Relaxed structures: MgZn3S2Se2

A uniaxial stress strained MgZn3S2Se2 along [0001]. Positive strain is tensile. Indices refer to the conventional cell of the ordered crystal (R3m). The atoms and the rest of the lattice relaxed, so that the only stress is the imposed one.

MgZn3S2Se2 (R3m), relaxed in BEEF-vdW (VASP):
{"group": "R3m", "cell": {"a": 4.011, "c": 39.546}, "sites": [["Mg", "3a", 0, 0, 0.9962], ["S", "3a", 0, 0, 0.5218], ["S", "3a", 0, 0, 0.9338], ["Se", "3a", 0, 0, 0.1068], ["Se", "3a", 0, 0, 0.3549], ["Zn", "3a", 0, 0, 0.1701], ["Zn", "3a", 0, 0, 0.4179], ["Zn", "3a", 0, 0, 0.5817]]}

MgZn3S2Se2 (R3m), relaxed in r2SCAN+D3(BJ) (our DFT code):
{"group": "R3m", "cell": {"a": 3.925, "c": 38.797}, "sites": [["Mg", "3a", 0, 0, 0.0038], ["S", "3a", 0, 0, 0.0667], ["S", "3a", 0, 0, 0.4785], ["Se", "3a", 0, 0, 0.6444], ["Se", "3a", 0, 0, 0.893], ["Zn", "3a", 0, 0, 0.4186], ["Zn", "3a", 0, 0, 0.5818], ["Zn", "3a", 0, 0, 0.83]]}

MgZn3S2Se2 (R3m), relaxed in LDA (SIESTA):
{"group": "R3m", "cell": {"a": 3.883, "c": 38.429}, "sites": [["Mg", "3a", 0, 0, 0.9956], ["S", "3a", 0, 0, 0.5212], ["S", "3a", 0, 0, 0.9322], ["Se", "3a", 0, 0, 0.1076], ["Se", "3a", 0, 0, 0.3561], ["Zn", "3a", 0, 0, 0.1708], ["Zn", "3a", 0, 0, 0.4187], ["Zn", "3a", 0, 0, 0.581]]}

MgZn3S2Se2 (R3m), -1% uniaxial strain along [0001], relaxed in r2SCAN (our DFT code):
{"group": "R3m", "cell": {"a": 3.956, "c": 38.595}, "sites": [["Mg", "3a", 0, 0, 0.9964], ["S", "3a", 0, 0, 0.5214], ["S", "3a", 0, 0, 0.9332], ["Se", "3a", 0, 0, 0.1068], ["Se", "3a", 0, 0, 0.3553], ["Zn", "3a", 0, 0, 0.1702], ["Zn", "3a", 0, 0, 0.4184], ["Zn", "3a", 0, 0, 0.5816]]}

MgZn3S2Se2 (R3m), -1% uniaxial strain along [0001], relaxed in PBEsol (our DFT code):
{"group": "R3m", "cell": {"a": 3.932, "c": 38.464}, "sites": [["Mg", "3a", 0, 0, 0.9961], ["S", "3a", 0, 0, 0.5213], ["S", "3a", 0, 0, 0.9327], ["Se", "3a", 0, 0, 0.107], ["Se", "3a", 0, 0, 0.3558], ["Zn", "3a", 0, 0, 0.1703], ["Zn", "3a", 0, 0, 0.4186], ["Zn", "3a", 0, 0, 0.5814]]}

MgZn3S2Se2 (R3m), -1% uniaxial strain along [0001], relaxed in BEEF-vdW (VASP):
{"group": "R3m", "cell": {"a": 4.021, "c": 39.152}, "sites": [["Mg", "3a", 0, 0, 0.0036], ["S", "3a", 0, 0, 0.0663], ["S", "3a", 0, 0, 0.4783], ["Se", "3a", 0, 0, 0.6453], ["Se", "3a", 0, 0, 0.8933], ["Zn", "3a", 0, 0, 0.4181], ["Zn", "3a", 0, 0, 0.582], ["Zn", "3a", 0, 0, 0.8297]]}

MgZn3S2Se2 (R3m), -1% uniaxial strain along [0001], relaxed in r2SCAN+D3(BJ) (our DFT code):
{"group": "R3m", "cell": {"a": 3.935, "c": 38.409}, "sites": [["Mg", "3a", 0, 0, 0.0037], ["S", "3a", 0, 0, 0.0669], ["S", "3a", 0, 0, 0.4786], ["Se", "3a", 0, 0, 0.6447], ["Se", "3a", 0, 0, 0.8932], ["Zn", "3a", 0, 0, 0.4183], ["Zn", "3a", 0, 0, 0.5816], ["Zn", "3a", 0, 0, 0.8298]]}

MgZn3S2Se2 (R3m), -1% uniaxial strain along [0001], relaxed in LDA (SIESTA):
{"group": "R3m", "cell": {"a": 3.894, "c": 38.044}, "sites": [["Mg", "3a", 0, 0, 0.9957], ["S", "3a", 0, 0, 0.521], ["S", "3a", 0, 0, 0.9319], ["Se", "3a", 0, 0, 0.1074], ["Se", "3a", 0, 0, 0.3559], ["Zn", "3a", 0, 0, 0.1711], ["Zn", "3a", 0, 0, 0.4189], ["Zn", "3a", 0, 0, 0.5812]]}

MgZn3S2Se2 (R3m), -0.5% uniaxial strain along [0001], relaxed in r2SCAN (our DFT code):
{"group": "R3m", "cell": {"a": 3.951, "c": 38.79}, "sites": [["Mg", "3a", 0, 0, 0.0037], ["S", "3a", 0, 0, 0.0667], ["S", "3a", 0, 0, 0.4785], ["Se", "3a", 0, 0, 0.6445], ["Se", "3a", 0, 0, 0.8931], ["Zn", "3a", 0, 0, 0.4185], ["Zn", "3a", 0, 0, 0.5817], ["Zn", "3a", 0, 0, 0.8299]]}

MgZn3S2Se2 (R3m), -0.5% uniaxial strain along [0001], relaxed in PBEsol (our DFT code):
{"group": "R3m", "cell": {"a": 3.927, "c": 38.659}, "sites": [["Mg", "3a", 0, 0, 0.004], ["S", "3a", 0, 0, 0.0672], ["S", "3a", 0, 0, 0.4786], ["Se", "3a", 0, 0, 0.6441], ["Se", "3a", 0, 0, 0.8929], ["Zn", "3a", 0, 0, 0.4187], ["Zn", "3a", 0, 0, 0.5815], ["Zn", "3a", 0, 0, 0.8298]]}

MgZn3S2Se2 (R3m), -0.5% uniaxial strain along [0001], relaxed in BEEF-vdW (VASP):
{"group": "R3m", "cell": {"a": 4.016, "c": 39.35}, "sites": [["Mg", "3a", 0, 0, 0.0037], ["S", "3a", 0, 0, 0.0662], ["S", "3a", 0, 0, 0.4783], ["Se", "3a", 0, 0, 0.6452], ["Se", "3a", 0, 0, 0.8932], ["Zn", "3a", 0, 0, 0.4182], ["Zn", "3a", 0, 0, 0.5821], ["Zn", "3a", 0, 0, 0.8298]]}

MgZn3S2Se2 (R3m), -0.5% uniaxial strain along [0001], relaxed in r2SCAN+D3(BJ) (our DFT code):
{"group": "R3m", "cell": {"a": 3.93, "c": 38.603}, "sites": [["Mg", "3a", 0, 0, 0.0038], ["S", "3a", 0, 0, 0.0668], ["S", "3a", 0, 0, 0.4785], ["Se", "3a", 0, 0, 0.6445], ["Se", "3a", 0, 0, 0.8931], ["Zn", "3a", 0, 0, 0.4185], ["Zn", "3a", 0, 0, 0.5817], ["Zn", "3a", 0, 0, 0.8299]]}

MgZn3S2Se2 (R3m), -0.5% uniaxial strain along [0001], relaxed in LDA (SIESTA):
{"group": "R3m", "cell": {"a": 3.889, "c": 38.237}, "sites": [["Mg", "3a", 0, 0, 0.9957], ["S", "3a", 0, 0, 0.5211], ["S", "3a", 0, 0, 0.9321], ["Se", "3a", 0, 0, 0.1075], ["Se", "3a", 0, 0, 0.356], ["Zn", "3a", 0, 0, 0.1709], ["Zn", "3a", 0, 0, 0.4188], ["Zn", "3a", 0, 0, 0.5811]]}

MgZn3S2Se2 (R3m), +0.5% uniaxial strain along [0001], relaxed in r2SCAN (our DFT code):
{"group": "R3m", "cell": {"a": 3.941, "c": 39.18}, "sites": [["Mg", "3a", 0, 0, 0.9962], ["S", "3a", 0, 0, 0.5216], ["S", "3a", 0, 0, 0.9334], ["Se", "3a", 0, 0, 0.107], ["Se", "3a", 0, 0, 0.3557], ["Zn", "3a", 0, 0, 0.1699], ["Zn", "3a", 0, 0, 0.4181], ["Zn", "3a", 0, 0, 0.5813]]}

MgZn3S2Se2 (R3m), +0.5% uniaxial strain along [0001], relaxed in PBEsol (our DFT code):
{"group": "R3m", "cell": {"a": 3.917, "c": 39.047}, "sites": [["Mg", "3a", 0, 0, 0.0041], ["S", "3a", 0, 0, 0.067], ["S", "3a", 0, 0, 0.4785], ["Se", "3a", 0, 0, 0.6439], ["Se", "3a", 0, 0, 0.8928], ["Zn", "3a", 0, 0, 0.4189], ["Zn", "3a", 0, 0, 0.5816], ["Zn", "3a", 0, 0, 0.83]]}

MgZn3S2Se2 (R3m), +0.5% uniaxial strain along [0001], relaxed in BEEF-vdW (VASP):
{"group": "R3m", "cell": {"a": 4.006, "c": 39.745}, "sites": [["Mg", "3a", 0, 0, 0.9961], ["S", "3a", 0, 0, 0.5219], ["S", "3a", 0, 0, 0.9339], ["Se", "3a", 0, 0, 0.1069], ["Se", "3a", 0, 0, 0.355], ["Zn", "3a", 0, 0, 0.17], ["Zn", "3a", 0, 0, 0.4178], ["Zn", "3a", 0, 0, 0.5816]]}

MgZn3S2Se2 (R3m), +0.5% uniaxial strain along [0001], relaxed in r2SCAN+D3(BJ) (our DFT code):
{"group": "R3m", "cell": {"a": 3.92, "c": 38.991}, "sites": [["Mg", "3a", 0, 0, 0.0039], ["S", "3a", 0, 0, 0.0666], ["S", "3a", 0, 0, 0.4784], ["Se", "3a", 0, 0, 0.6443], ["Se", "3a", 0, 0, 0.8929], ["Zn", "3a", 0, 0, 0.4187], ["Zn", "3a", 0, 0, 0.5819], ["Zn", "3a", 0, 0, 0.8301]]}

MgZn3S2Se2 (R3m), +0.5% uniaxial strain along [0001], relaxed in LDA (SIESTA):
{"group": "R3m", "cell": {"a": 3.877, "c": 38.621}, "sites": [["Mg", "3a", 0, 0, 0.0044], ["S", "3a", 0, 0, 0.0677], ["S", "3a", 0, 0, 0.4787], ["Se", "3a", 0, 0, 0.6437], ["Se", "3a", 0, 0, 0.8923], ["Zn", "3a", 0, 0, 0.4192], ["Zn", "3a", 0, 0, 0.5814], ["Zn", "3a", 0, 0, 0.8293]]}

MgZn3S2Se2 (R3m), +1% uniaxial strain along [0001], relaxed in r2SCAN (our DFT code):
{"group": "R3m", "cell": {"a": 3.936, "c": 39.375}, "sites": [["Mg", "3a", 0, 0, 0.9961], ["S", "3a", 0, 0, 0.5217], ["S", "3a", 0, 0, 0.9335], ["Se", "3a", 0, 0, 0.1071], ["Se", "3a", 0, 0, 0.3558], ["Zn", "3a", 0, 0, 0.1698], ["Zn", "3a", 0, 0, 0.4181], ["Zn", "3a", 0, 0, 0.5812]]}

MgZn3S2Se2 (R3m), +1% uniaxial strain along [0001], relaxed in PBEsol (our DFT code):
{"group": "R3m", "cell": {"a": 3.912, "c": 39.241}, "sites": [["Mg", "3a", 0, 0, 0.9959], ["S", "3a", 0, 0, 0.5216], ["S", "3a", 0, 0, 0.9331], ["Se", "3a", 0, 0, 0.1073], ["Se", "3a", 0, 0, 0.3563], ["Zn", "3a", 0, 0, 0.1699], ["Zn", "3a", 0, 0, 0.4183], ["Zn", "3a", 0, 0, 0.581]]}

MgZn3S2Se2 (R3m), +1% uniaxial strain along [0001], relaxed in BEEF-vdW (VASP):
{"group": "R3m", "cell": {"a": 4.001, "c": 39.943}, "sites": [["Mg", "3a", 0, 0, 0.0039], ["S", "3a", 0, 0, 0.066], ["S", "3a", 0, 0, 0.4781], ["Se", "3a", 0, 0, 0.6449], ["Se", "3a", 0, 0, 0.893], ["Zn", "3a", 0, 0, 0.4185], ["Zn", "3a", 0, 0, 0.5823], ["Zn", "3a", 0, 0, 0.8301]]}

MgZn3S2Se2 (R3m), +1% uniaxial strain along [0001], relaxed in r2SCAN+D3(BJ) (our DFT code):
{"group": "R3m", "cell": {"a": 3.915, "c": 39.185}, "sites": [["Mg", "3a", 0, 0, 0.996], ["S", "3a", 0, 0, 0.5217], ["S", "3a", 0, 0, 0.9335], ["Se", "3a", 0, 0, 0.1072], ["Se", "3a", 0, 0, 0.3558], ["Zn", "3a", 0, 0, 0.1698], ["Zn", "3a", 0, 0, 0.418], ["Zn", "3a", 0, 0, 0.5812]]}

MgZn3S2Se2 (R3m), +1% uniaxial strain along [0001], relaxed in LDA (SIESTA):
{"group": "R3m", "cell": {"a": 3.872, "c": 38.813}, "sites": [["Mg", "3a", 0, 0, 0.9955], ["S", "3a", 0, 0, 0.5214], ["S", "3a", 0, 0, 0.9323], ["Se", "3a", 0, 0, 0.1078], ["Se", "3a", 0, 0, 0.3564], ["Zn", "3a", 0, 0, 0.1705], ["Zn", "3a", 0, 0, 0.4185], ["Zn", "3a", 0, 0, 0.5807]]}

MgZn3S2Se2 (R3m), +1% uniaxial strain along [0001], other dimensions held, relaxed in r2SCAN (our DFT code):
{"group": "R3m", "cell": {"a": 3.946, "c": 39.375}, "sites": [["Mg", "3a", 0, 0, 0.0038], ["S", "3a", 0, 0, 0.0665], ["S", "3a", 0, 0, 0.4784], ["Se", "3a", 0, 0, 0.6442], ["Se", "3a", 0, 0, 0.8929], ["Zn", "3a", 0, 0, 0.4188], ["Zn", "3a", 0, 0, 0.5819], ["Zn", "3a", 0, 0, 0.8302]]}

MgZn3S2Se2 (R3m), +1% uniaxial strain along [0001], other dimensions held, relaxed in PBEsol (our DFT code):
{"group": "R3m", "cell": {"a": 3.922, "c": 39.241}, "sites": [["Mg", "3a", 0, 0, 0.0041], ["S", "3a", 0, 0, 0.0669], ["S", "3a", 0, 0, 0.4784], ["Se", "3a", 0, 0, 0.6438], ["Se", "3a", 0, 0, 0.8927], ["Zn", "3a", 0, 0, 0.419], ["Zn", "3a", 0, 0, 0.5817], ["Zn", "3a", 0, 0, 0.8301]]}

MgZn3S2Se2 (R3m), +1% uniaxial strain along [0001], other dimensions held, relaxed in BEEF-vdW (VASP):
{"group": "R3m", "cell": {"a": 4.011, "c": 39.943}, "sites": [["Mg", "3a", 0, 0, 0.9961], ["S", "3a", 0, 0, 0.5219], ["S", "3a", 0, 0, 0.934], ["Se", "3a", 0, 0, 0.107], ["Se", "3a", 0, 0, 0.3551], ["Zn", "3a", 0, 0, 0.17], ["Zn", "3a", 0, 0, 0.4177], ["Zn", "3a", 0, 0, 0.5815]]}

MgZn3S2Se2 (R3m), +1% uniaxial strain along [0001], other dimensions held, relaxed in r2SCAN+D3(BJ) (our DFT code):
{"group": "R3m", "cell": {"a": 3.925, "c": 39.185}, "sites": [["Mg", "3a", 0, 0, 0.0039], ["S", "3a", 0, 0, 0.0665], ["S", "3a", 0, 0, 0.4783], ["Se", "3a", 0, 0, 0.6442], ["Se", "3a", 0, 0, 0.8929], ["Zn", "3a", 0, 0, 0.4188], ["Zn", "3a", 0, 0, 0.5819], ["Zn", "3a", 0, 0, 0.8302]]}

MgZn3S2Se2 (R3m), +1% uniaxial strain along [0001], other dimensions held, relaxed in LDA (SIESTA):
{"group": "R3m", "cell": {"a": 3.883, "c": 38.813}, "sites": [["Mg", "3a", 0, 0, 0.0044], ["S", "3a", 0, 0, 0.0677], ["S", "3a", 0, 0, 0.4787], ["Se", "3a", 0, 0, 0.6436], ["Se", "3a", 0, 0, 0.8923], ["Zn", "3a", 0, 0, 0.4193], ["Zn", "3a", 0, 0, 0.5814], ["Zn", "3a", 0, 0, 0.8294]]}
